Computed properties of Ba3Al3Si2Ge (R32)

Ba3Al3Si2Ge was derived from BaAlGe (P-6m2) by replacing 66.7% of the Ge by Si in an ordered pattern.

r2SCAN: meta-GGA DFT (VASP), gave the structure
PBE: plane-wave DFT (GPAW), relaxed for itself
MACE-MPA-0: machine-learned potential, relaxed for itself
optB88-vdW: plane-wave DFT (VASP), at the r2SCAN geometry

Computing times, on virtual CPUs of a shared server
Method | k-points | One run
r2SCAN (VASP) | 6×6×6 | not given
r2SCAN (GPAW) | 6×6×6 | 3.8 min on 2 CPUs
PBE (GPAW) | 6×6×6 | 92 s on 2 CPUs
optB88-vdW (VASP) | 6×6×6 | not given
r2SCAN+rVV10 (VASP) | 6×6×6 | not given
MACE-MPA-0 | n/a | under 1 s on 1 CPU
One run is the wall time to compute the 9-atom cell from scratch, at fixed geometry with those k-points, plus any analysis of its bands, orbitals and charges, which differs between methods.

The density of states is a broadened average over interpolated bands, and can be 20% or more from the value at the Fermi level itself. The k-mesh alone can make changes of about 3% in the density of states, so its trend here is hardly resolved.

The crystal is trigonal (R32). Its primitive cell in POSCAR format:
Ba3Al3Si2Ge
1.0
4.3188 0 5.2013
-2.1594 3.7402 5.2013
-2.1594 -3.7402 5.2013
Al Ge Si Ba
3 1 2 3
Direct
0.5032 0.1635 0.8333
0.8302 0.5 0.1698
0.1667 0.8365 0.4968
0.1667 0.5 0.8333
0.5 0.8333 0.1666
0.8334 0.1667 0.5
0.0004 0 0.9996
0.333 0.3337 0.3333
0.6667 0.6663 0.667

Formation energy (eV/atom): r2SCAN gives −0.504, PBE gives −0.419, MACE-MPA-0 gives −0.422
Volume per atom (Å³): r2SCAN gives 28.01, PBE gives 28.24, MACE-MPA-0 gives 27.72
Bulk modulus (GPa): MACE-MPA-0 gives 42
Density of states within 0.4 eV of E_F (states/eV per atom): r2SCAN gives 0.48, PBE gives 0.53, optB88-vdW gives 0.54

It has no band gap in r2SCAN, and the states at the Fermi level are mainly Ba d and Al p.

At 0 K, MACE-MPA-0 finds no imaginary vibration in a supercell of 72 atoms.